Relaxed structures: CaNi2Zn3

In CaNi2Zn3, one Ni atom in 12 was replaced by Fe or Cu. All runs used one cell of 36 atoms, in which the atoms and the lattice relaxed.

CaNi2Zn3 (P6/mmm), relaxed in r2SCAN:
{"group": "P6/mmm", "cell": {"a": 8.913, "c": 4.025}, "sites": [["Ca", "1a", 0, 0, 0], ["Ca", "2d", "1/3", "2/3", 0.5], ["Ni", "6l", 0.1815, 0.3631, 0], ["Zn", "3f", 0, 0.5, 0], ["Zn", "6k", 0, 0.2915, 0.5]]}

CaNi2Zn3 (P6/mmm), relaxed in PBEsol:
{"group": "P6/mmm", "cell": {"a": 8.856, "c": 4.011}, "sites": [["Ca", "1a", 0, 0, 0], ["Ca", "2d", "1/3", "2/3", 0.5], ["Ni", "6l", 0.1814, 0.3629, 0], ["Zn", "3f", 0, 0.5, 0], ["Zn", "6k", 0, 0.2926, 0.5]]}

CaNi2Zn3 (P6/mmm), relaxed in HSEsol:
{"group": "P6/mmm", "cell": {"a": 8.886, "c": 4.014}, "sites": [["Ca", "1a", 0, 0, 0], ["Ca", "2d", "1/3", "2/3", 0.5], ["Ni", "6l", 0.1816, 0.3633, 0], ["Zn", "3f", 0, 0.5, 0], ["Zn", "6k", 0, 0.292, 0.5]]}

CaNi2Zn3 (P6/mmm), relaxed in HSE06:
{"group": "P6/mmm", "cell": {"a": 9.011, "c": 4.063}, "sites": [["Ca", "1a", 0, 0, 0], ["Ca", "2d", "1/3", "2/3", 0.5], ["Ni", "6l", 0.1818, 0.3637, 0], ["Zn", "3f", 0, 0.5, 0], ["Zn", "6k", 0, 0.2916, 0.5]]}

Fe substituting for Ni in CaNi2Zn3 (P6/mmm), 1 in 12, spin-polarized, relaxed in r2SCAN:
{"group": "Amm2", "cell": {"a": 8.084, "b": 8.927, "c": 15.437}, "sites": [["Ca", "2a", 0, 0, 0.9964], ["Ca", "2b", 0.5, 0, 0.001], ["Ca", "4c", 0.2484, 0, 0.6667], ["Ca", "4c", 0.2535, 0, 0.3344], ["Fe", "2a", 0, 0, 0.1808], ["Ni", "2a", 0, 0, 0.8183], ["Ni", "2b", 0.5, 0, 0.1832], ["Ni", "2b", 0.5, 0, 0.8191], ["Ni", "4d", 0, 0.2261, 0.4099], ["Ni", "4d", 0, 0.2315, 0.5903], ["Ni", "4e", 0.5, 0.2249, 0.5896], ["Ni", "4e", 0.5, 0.2292, 0.4091], ["Zn", "2a", 0, 0, 0.5006], ["Zn", "2b", 0.5, 0, 0.499], ["Zn", "4d", 0, 0.2484, 0.7513], ["Zn", "4e", 0.5, 0.2487, 0.7493], ["Zn", "8f", 0.2496, 0.209, 0.5], ["Zn", "8f", 0.2496, 0.1456, 0.8544], ["Zn", "8f", 0.2537, 0.147, 0.1456]]}

Fe substituting for Ni in CaNi2Zn3 (P6/mmm), 1 in 12, spin-polarized, relaxed in PBEsol:
{"group": "Amm2", "cell": {"a": 8.053, "b": 8.844, "c": 15.327}, "sites": [["Ca", "2a", 0, 0, 0.9975], ["Ca", "2b", 0.5, 0, 0.001], ["Ca", "4c", 0.2481, 0, 0.6666], ["Ca", "4c", 0.2502, 0, 0.3335], ["Fe", "2a", 0, 0, 0.1797], ["Ni", "2a", 0, 0, 0.8183], ["Ni", "2b", 0.5, 0, 0.1829], ["Ni", "2b", 0.5, 0, 0.819], ["Ni", "4d", 0, 0.227, 0.41], ["Ni", "4d", 0, 0.2314, 0.5905], ["Ni", "4e", 0.5, 0.2264, 0.5901], ["Ni", "4e", 0.5, 0.2292, 0.4088], ["Zn", "2a", 0, 0, 0.5011], ["Zn", "2b", 0.5, 0, 0.4991], ["Zn", "4d", 0, 0.249, 0.2511], ["Zn", "4e", 0.5, 0.249, 0.7494], ["Zn", "8f", 0.2496, 0.146, 0.854], ["Zn", "8f", 0.2501, 0.2072, 0.5001], ["Zn", "8f", 0.2516, 0.1463, 0.1462]]}

Fe substituting for Ni in CaNi2Zn3 (P6/mmm), 1 in 12, spin-polarized, relaxed in HSEsol (doubtful):
{"group": "Amm2", "cell": {"a": 8.063, "b": 8.927, "c": 15.398}, "sites": [["Ca", "2a", 0, 0, 0.0044], ["Ca", "2b", 0.5, 0, 0.9994], ["Ca", "4c", 0.2489, 0, 0.3331], ["Ca", "4c", 0.2542, 0, 0.6653], ["Fe", "2a", 0, 0, 0.8192], ["Ni", "2a", 0, 0, 0.1814], ["Ni", "2b", 0.5, 0, 0.1811], ["Ni", "2b", 0.5, 0, 0.8164], ["Ni", "4d", 0, 0.2256, 0.5902], ["Ni", "4d", 0, 0.2332, 0.4089], ["Ni", "4e", 0.5, 0.2234, 0.4112], ["Ni", "4e", 0.5, 0.2292, 0.5905], ["Zn", "2a", 0, 0, 0.4992], ["Zn", "2b", 0.5, 0, 0.5011], ["Zn", "4d", 0, 0.2465, 0.2483], ["Zn", "4e", 0.5, 0.2485, 0.2506], ["Zn", "8f", 0.2485, 0.2082, 0.4999], ["Zn", "8f", 0.2499, 0.1462, 0.1462], ["Zn", "8f", 0.2569, 0.1488, 0.8542]]}

Fe substituting for Ni in CaNi2Zn3 (P6/mmm), 1 in 12, spin-polarized, relaxed in HSE06 (doubtful):
{"group": "Amm2", "cell": {"a": 8.158, "b": 9.058, "c": 15.627}, "sites": [["Ca", "2a", 0, 0, 0.0048], ["Ca", "2b", 0.5, 0, 0.9994], ["Ca", "4c", 0.249, 0, 0.3331], ["Ca", "4c", 0.2545, 0, 0.6652], ["Fe", "2a", 0, 0, 0.8191], ["Ni", "2a", 0, 0, 0.1818], ["Ni", "2b", 0.5, 0, 0.1812], ["Ni", "2b", 0.5, 0, 0.8161], ["Ni", "4d", 0, 0.225, 0.5904], ["Ni", "4d", 0, 0.2336, 0.4085], ["Ni", "4e", 0.5, 0.2227, 0.4113], ["Ni", "4e", 0.5, 0.2289, 0.5904], ["Zn", "2a", 0, 0, 0.499], ["Zn", "2b", 0.5, 0, 0.5012], ["Zn", "4d", 0, 0.246, 0.2482], ["Zn", "4e", 0.5, 0.2484, 0.2506], ["Zn", "8f", 0.2482, 0.2084, 0.5], ["Zn", "8f", 0.2499, 0.146, 0.146], ["Zn", "8f", 0.2578, 0.1488, 0.8545]]}

Cu substituting for Ni in CaNi2Zn3 (P6/mmm), 1 in 12, relaxed in r2SCAN:
{"group": "Amm2", "cell": {"a": 8.048, "b": 8.944, "c": 15.459}, "sites": [["Ca", "2a", 0, 0, 0.0024], ["Ca", "2b", 0.5, 0, 0.9998], ["Ca", "4c", 0.2511, 0, 0.3334], ["Ca", "4c", 0.2538, 0, 0.6652], ["Cu", "2a", 0, 0, 0.8169], ["Ni", "2a", 0, 0, 0.1817], ["Ni", "2b", 0.5, 0, 0.1812], ["Ni", "2b", 0.5, 0, 0.8179], ["Ni", "4d", 0, 0.2266, 0.5912], ["Ni", "4d", 0, 0.2281, 0.4092], ["Ni", "4e", 0.5, 0.2263, 0.4097], ["Ni", "4e", 0.5, 0.228, 0.5901], ["Zn", "2a", 0, 0, 0.5002], ["Zn", "2b", 0.5, 0, 0.5], ["Zn", "4d", 0, 0.2465, 0.2501], ["Zn", "4e", 0.5, 0.2498, 0.2498], ["Zn", "8f", 0.2494, 0.2096, 0.5], ["Zn", "8f", 0.2502, 0.1463, 0.1464], ["Zn", "8f", 0.2526, 0.1471, 0.8542]]}

Cu substituting for Ni in CaNi2Zn3 (P6/mmm), 1 in 12, relaxed in PBEsol:
{"group": "Amm2", "cell": {"a": 8.019, "b": 8.886, "c": 15.362}, "sites": [["Ca", "2a", 0, 0, 0.0023], ["Ca", "2b", 0.5, 0, 0.9997], ["Ca", "4c", 0.2511, 0, 0.3334], ["Ca", "4c", 0.254, 0, 0.6651], ["Cu", "2a", 0, 0, 0.8169], ["Ni", "2a", 0, 0, 0.1816], ["Ni", "2b", 0.5, 0, 0.1811], ["Ni", "2b", 0.5, 0, 0.818], ["Ni", "4d", 0, 0.2268, 0.5912], ["Ni", "4d", 0, 0.2282, 0.4094], ["Ni", "4e", 0.5, 0.2266, 0.4097], ["Ni", "4e", 0.5, 0.2282, 0.5901], ["Zn", "2a", 0, 0, 0.5003], ["Zn", "2b", 0.5, 0, 0.5], ["Zn", "4d", 0, 0.2466, 0.2502], ["Zn", "4e", 0.5, 0.2498, 0.2498], ["Zn", "8f", 0.2495, 0.2085, 0.5], ["Zn", "8f", 0.2502, 0.1468, 0.1469], ["Zn", "8f", 0.2523, 0.1476, 0.8535]]}

Cu substituting for Ni in CaNi2Zn3 (P6/mmm), 1 in 12, relaxed in HSEsol:
{"group": "Amm2", "cell": {"a": 8.028, "b": 8.923, "c": 15.421}, "sites": [["Ca", "2a", 0, 0, 0.0033], ["Ca", "2b", 0.5, 0, 0.9997], ["Ca", "4c", 0.2513, 0, 0.3333], ["Ca", "4c", 0.2544, 0, 0.6649], ["Cu", "2a", 0, 0, 0.8174], ["Ni", "2a", 0, 0, 0.1819], ["Ni", "2b", 0.5, 0, 0.1812], ["Ni", "2b", 0.5, 0, 0.8174], ["Ni", "4d", 0, 0.2261, 0.5913], ["Ni", "4d", 0, 0.2284, 0.4092], ["Ni", "4e", 0.5, 0.2256, 0.4097], ["Ni", "4e", 0.5, 0.2279, 0.59], ["Zn", "2a", 0, 0, 0.5], ["Zn", "2b", 0.5, 0, 0.5], ["Zn", "4d", 0, 0.2458, 0.2502], ["Zn", "4e", 0.5, 0.2498, 0.2498], ["Zn", "8f", 0.2492, 0.2092, 0.5], ["Zn", "8f", 0.2503, 0.1467, 0.1467], ["Zn", "8f", 0.2534, 0.1476, 0.8539]]}

Cu substituting for Ni in CaNi2Zn3 (P6/mmm), 1 in 12, relaxed in HSE06:
{"group": "Amm2", "cell": {"a": 8.126, "b": 9.054, "c": 15.633}, "sites": [["Ca", "2a", 0, 0, 0.0032], ["Ca", "2b", 0.5, 0, 0.9996], ["Ca", "4c", 0.2512, 0, 0.3334], ["Ca", "4c", 0.2544, 0, 0.6649], ["Cu", "2a", 0, 0, 0.8171], ["Ni", "2a", 0, 0, 0.1821], ["Ni", "2b", 0.5, 0, 0.1815], ["Ni", "2b", 0.5, 0, 0.817], ["Ni", "4d", 0, 0.2258, 0.5914], ["Ni", "4d", 0, 0.2281, 0.409], ["Ni", "4e", 0.5, 0.225, 0.4097], ["Ni", "4e", 0.5, 0.2275, 0.5901], ["Zn", "2a", 0, 0, 0.5001], ["Zn", "2b", 0.5, 0, 0.5], ["Zn", "4d", 0, 0.2454, 0.2501], ["Zn", "4e", 0.5, 0.2497, 0.2498], ["Zn", "8f", 0.2491, 0.2095, 0.5], ["Zn", "8f", 0.2504, 0.1464, 0.1465], ["Zn", "8f", 0.2538, 0.1474, 0.8542]]}
